Relaxed structures: ScRhTe

In ScRhTe, every Sc atom was replaced by Y or La. Each began in the structure of ScRhTe, and the atoms and the lattice relaxed within its symmetry.

ScRhTe (F-43m), relaxed in r2SCAN (our DFT code):
{"group": "F-43m", "cell": {"a": 6.276}, "sites": [["Rh", "4c", 0.25, 0.25, 0.25], ["Sc", "4a", 0, 0, 0], ["Te", "4b", 0, 0, 0.5]]}

ScRhTe (F-43m), relaxed in WC (Quantum ESPRESSO):
{"group": "F-43m", "cell": {"a": 6.241}, "sites": [["Rh", "4c", 0.25, 0.25, 0.25], ["Sc", "4a", 0, 0, 0], ["Te", "4b", 0, 0, 0.5]]}

ScRhTe (F-43m), relaxed in OFR2 (VASP):
{"group": "F-43m", "cell": {"a": 6.245}, "sites": [["Rh", "4c", 0.25, 0.25, 0.25], ["Sc", "4a", 0, 0, 0], ["Te", "4b", 0, 0, 0.5]]}

ScRhTe (F-43m), relaxed in rev-vdW-DF2 (CP2K):
{"group": "F-43m", "cell": {"a": 6.324}, "sites": [["Rh", "4c", 0.25, 0.25, 0.25], ["Sc", "4a", 0, 0, 0], ["Te", "4b", 0, 0, 0.5]]}

YRhTe (F-43m), relaxed in WC (Quantum ESPRESSO):
{"group": "F-43m", "cell": {"a": 6.456}, "sites": [["Rh", "4c", 0.25, 0.25, 0.25], ["Te", "4b", 0, 0, 0.5], ["Y", "4a", 0, 0, 0]]}

YRhTe (F-43m), relaxed in OFR2 (VASP):
{"group": "F-43m", "cell": {"a": 6.455}, "sites": [["Rh", "4c", 0.25, 0.25, 0.25], ["Te", "4b", 0, 0, 0.5], ["Y", "4a", 0, 0, 0]]}

YRhTe (F-43m), relaxed in rev-vdW-DF2 (CP2K):
{"group": "F-43m", "cell": {"a": 6.541}, "sites": [["Rh", "4c", 0.25, 0.25, 0.25], ["Te", "4b", 0, 0, 0.5], ["Y", "4a", 0, 0, 0]]}

LaRhTe (F-43m), relaxed in PBEsol (our DFT code):
{"group": "F-43m", "cell": {"a": 6.662}, "sites": [["La", "4a", 0, 0, 0], ["Rh", "4c", 0.25, 0.25, 0.25], ["Te", "4b", 0, 0, 0.5]]}

LaRhTe (F-43m), relaxed in WC (Quantum ESPRESSO):
{"group": "F-43m", "cell": {"a": 6.68}, "sites": [["La", "4a", 0, 0, 0], ["Rh", "4c", 0.25, 0.25, 0.25], ["Te", "4b", 0, 0, 0.5]]}

LaRhTe (F-43m), relaxed in OFR2 (VASP):
{"group": "F-43m", "cell": {"a": 6.678}, "sites": [["La", "4a", 0, 0, 0], ["Rh", "4c", 0.25, 0.25, 0.25], ["Te", "4b", 0, 0, 0.5]]}

LaRhTe (F-43m), relaxed in rev-vdW-DF2 (CP2K):
{"group": "F-43m", "cell": {"a": 6.788}, "sites": [["La", "4a", 0, 0, 0], ["Rh", "4c", 0.25, 0.25, 0.25], ["Te", "4b", 0, 0, 0.5]]}

LaRhTe (F-43m), held on the lattice of ScRhTe, relaxed in r2SCAN (our DFT code):
{"group": "F-43m", "cell": {"a": 6.276}, "sites": [["La", "4a", 0, 0, 0], ["Rh", "4c", 0.25, 0.25, 0.25], ["Te", "4b", 0, 0, 0.5]]}

LaRhTe (F-43m), held on the lattice of ScRhTe, relaxed in PBEsol (our DFT code):
{"group": "F-43m", "cell": {"a": 6.228}, "sites": [["La", "4a", 0, 0, 0], ["Rh", "4c", 0.25, 0.25, 0.25], ["Te", "4b", 0, 0, 0.5]]}

LaRhTe (F-43m), held on the lattice of ScRhTe, relaxed in WC (Quantum ESPRESSO):
{"group": "F-43m", "cell": {"a": 6.241}, "sites": [["La", "4a", 0, 0, 0], ["Rh", "4c", 0.25, 0.25, 0.25], ["Te", "4b", 0, 0, 0.5]]}

LaRhTe (F-43m), held on the lattice of ScRhTe, relaxed in OFR2 (VASP):
{"group": "F-43m", "cell": {"a": 6.245}, "sites": [["La", "4a", 0, 0, 0], ["Rh", "4c", 0.25, 0.25, 0.25], ["Te", "4b", 0, 0, 0.5]]}

LaRhTe (F-43m), held on the lattice of ScRhTe, relaxed in rev-vdW-DF2 (CP2K):
{"group": "F-43m", "cell": {"a": 6.324}, "sites": [["La", "4a", 0, 0, 0], ["Rh", "4c", 0.25, 0.25, 0.25], ["Te", "4b", 0, 0, 0.5]]}
